Relaxed structures: GaAl3

Films of GaAl3 with (100) faces were cut to different thicknesses. Each has the bulk's composition, and bare surfaces. Indices refer to the conventional cell of the ordered crystal (P21/m). On the cubic axes of the simpler crystal in which Al and Ga aren't told apart, (100) is of the type {211}. The in-plane lattice was held at the bulk's, and all atoms relaxed.

GaAl3 (P21/m), relaxed in PBE (GPAW):
{"group": "P2_1/m", "cell": {"a": 7.049, "b": 2.908, "c": 7.05, "beta": 109.64}, "sites": [["Al", "2e", 0.0573, 0.25, 0.1848], ["Al", "2e", 0.1845, 0.75, 0.5585], ["Al", "2e", 0.311, 0.25, 0.9314], ["Ga", "2e", 0.4333, 0.75, 0.3067]]}

The (100) surface of GaAl3 (P21/m), 6.6 Å film, relaxed in PBE (GPAW):
8
Lattice="2.9086 0 0 0 7.0499 0 0 0 18.7526" pbc="T T F"
Ga 0.727 3.582 6.466
Al 2.181 5.903 7.38
Al 0.727 1.158 8.097
Al 2.181 3.502 8.959
Al 0.727 5.86 9.794
Al 2.181 1.154 10.655
Al 0.727 3.458 11.373
Ga 2.181 5.779 12.286

The (100) surface of GaAl3 (P21/m), 13.3 Å film, relaxed in PBE (GPAW):
16
Lattice="2.9086 0 0 0 7.0499 0 0 0 25.3914" pbc="T T F"
Ga 0.727 3.608 6.514
Al 2.181 5.915 7.387
Al 0.727 1.198 7.991
Al 2.181 3.546 9.012
Al 0.727 5.879 9.804
Al 2.181 1.161 10.525
Al 0.727 3.467 11.443
Ga 2.181 5.829 12.297
Ga 0.727 1.163 13.095
Al 2.181 3.525 13.949
Al 0.727 5.831 14.867
Al 2.181 1.113 15.587
Al 0.727 3.446 16.379
Al 2.181 5.794 17.401
Al 0.727 1.077 18.004
Ga 2.181 3.384 18.878

The (100) surface of GaAl3 (P21/m), 19.9 Å film, relaxed in PBE (GPAW):
24
Lattice="2.9086 0 0 0 7.0499 0 0 0 32.0302" pbc="T T F"
Ga 0.727 3.518 6.463
Al 2.181 5.821 7.345
Al 0.727 1.114 7.976
Al 2.181 3.467 8.973
Al 0.727 5.81 9.775
Al 2.181 1.112 10.515
Al 0.727 3.436 11.416
Ga 2.181 5.828 12.262
Ga 0.727 1.194 13.109
Al 2.181 3.531 13.942
Al 0.727 5.863 14.784
Al 2.181 1.14 15.628
Al 0.727 3.482 16.402
Al 2.181 5.809 17.246
Al 0.727 1.091 18.089
Ga 2.181 3.429 18.921
Ga 0.727 5.844 19.768
Al 2.181 1.186 20.615
Al 0.727 3.511 21.515
Al 2.181 5.863 22.255
Al 0.727 1.156 23.057
Al 2.181 3.509 24.054
Al 0.727 5.851 24.685
Ga 2.181 1.105 25.567
